Relaxed structures: Ru2Ir2Cu3Al7

Biaxial strain was applied to Ru2Ir2Cu3Al7 in the (100) plane. Positive strain is tensile. The atoms and the rest of the lattice relaxed, so that the only stress is the imposed one.

Ru2Ir2Cu3Al7 (P4mm), -2.4% biaxial strain in the (100) plane, relaxed in PBE (VASP):
{"group": "Pmm2", "cell": {"a": 2.947, "b": 3.094, "c": 20.253}, "sites": [["Al", "1a", 0, 0, 0.148], ["Al", "1a", 0, 0, 0.286], ["Al", "1a", 0, 0, 0.4291], ["Al", "1a", 0, 0, 0.5702], ["Al", "1a", 0, 0, 0.7108], ["Al", "1a", 0, 0, 0.8584], ["Al", "1a", 0, 0, 0.9981], ["Cu", "1d", 0.5, 0.5, 0.3606], ["Cu", "1d", 0.5, 0.5, 0.4998], ["Cu", "1d", 0.5, 0.5, 0.6384], ["Ir", "1d", 0.5, 0.5, 0.0736], ["Ir", "1d", 0.5, 0.5, 0.7793], ["Ru", "1d", 0.5, 0.5, 0.2209], ["Ru", "1d", 0.5, 0.5, 0.9267]]}

Ru2Ir2Cu3Al7 (P4mm), -1.2% biaxial strain in the (100) plane, relaxed in PBE (VASP):
{"group": "Pmm2", "cell": {"a": 2.983, "b": 3.052, "c": 20.502}, "sites": [["Al", "1a", 0, 0, 0.1472], ["Al", "1a", 0, 0, 0.2848], ["Al", "1a", 0, 0, 0.4284], ["Al", "1a", 0, 0, 0.5708], ["Al", "1a", 0, 0, 0.712], ["Al", "1a", 0, 0, 0.8592], ["Al", "1a", 0, 0, 0.9983], ["Cu", "1d", 0.5, 0.5, 0.3592], ["Cu", "1d", 0.5, 0.5, 0.5], ["Cu", "1d", 0.5, 0.5, 0.6392], ["Ir", "1d", 0.5, 0.5, 0.0733], ["Ir", "1d", 0.5, 0.5, 0.7807], ["Ru", "1d", 0.5, 0.5, 0.2196], ["Ru", "1d", 0.5, 0.5, 0.9273]]}

Ru2Ir2Cu3Al7 (P4mm), +1.2% biaxial strain in the (100) plane, relaxed in PBE (VASP):
{"group": "Pmm2", "cell": {"a": 2.99, "b": 3.055, "c": 21.0}, "sites": [["Al", "1a", 0, 0, 0.0016], ["Al", "1a", 0, 0, 0.1394], ["Al", "1a", 0, 0, 0.2853], ["Al", "1a", 0, 0, 0.4279], ["Al", "1a", 0, 0, 0.5728], ["Al", "1a", 0, 0, 0.718], ["Al", "1a", 0, 0, 0.8542], ["Cu", "1d", 0.5, 0.5, 0.3589], ["Cu", "1d", 0.5, 0.5, 0.4996], ["Cu", "1d", 0.5, 0.5, 0.6433], ["Ir", "1d", 0.5, 0.5, 0.2169], ["Ir", "1d", 0.5, 0.5, 0.9274], ["Ru", "1d", 0.5, 0.5, 0.0718], ["Ru", "1d", 0.5, 0.5, 0.7828]]}

Ru2Ir2Cu3Al7 (P4mm), +2.4% biaxial strain in the (100) plane, relaxed in PBE (VASP):
{"group": "Pmm2", "cell": {"a": 2.965, "b": 3.092, "c": 21.249}, "sites": [["Al", "1a", 0, 0, 0.0015], ["Al", "1a", 0, 0, 0.1387], ["Al", "1a", 0, 0, 0.2838], ["Al", "1a", 0, 0, 0.4272], ["Al", "1a", 0, 0, 0.5734], ["Al", "1a", 0, 0, 0.7196], ["Al", "1a", 0, 0, 0.855], ["Cu", "1d", 0.5, 0.5, 0.3577], ["Cu", "1d", 0.5, 0.5, 0.4995], ["Cu", "1d", 0.5, 0.5, 0.6446], ["Ir", "1d", 0.5, 0.5, 0.2159], ["Ir", "1d", 0.5, 0.5, 0.9278], ["Ru", "1d", 0.5, 0.5, 0.0714], ["Ru", "1d", 0.5, 0.5, 0.7839]]}

Ru2Ir2Cu3Al7 (P4mm), +2.4% biaxial strain in the (100) plane, other dimensions held, relaxed in PBE (VASP):
{"group": "Pmm2", "cell": {"a": 3.019, "b": 3.092, "c": 21.249}, "sites": [["Al", "1a", 0, 0, 0.0017], ["Al", "1a", 0, 0, 0.1383], ["Al", "1a", 0, 0, 0.2832], ["Al", "1a", 0, 0, 0.4269], ["Al", "1a", 0, 0, 0.5734], ["Al", "1a", 0, 0, 0.7203], ["Al", "1a", 0, 0, 0.8553], ["Cu", "1d", 0.5, 0.5, 0.3574], ["Cu", "1d", 0.5, 0.5, 0.4994], ["Cu", "1d", 0.5, 0.5, 0.6448], ["Ir", "1d", 0.5, 0.5, 0.2158], ["Ir", "1d", 0.5, 0.5, 0.9279], ["Ru", "1d", 0.5, 0.5, 0.0714], ["Ru", "1d", 0.5, 0.5, 0.7841]]}
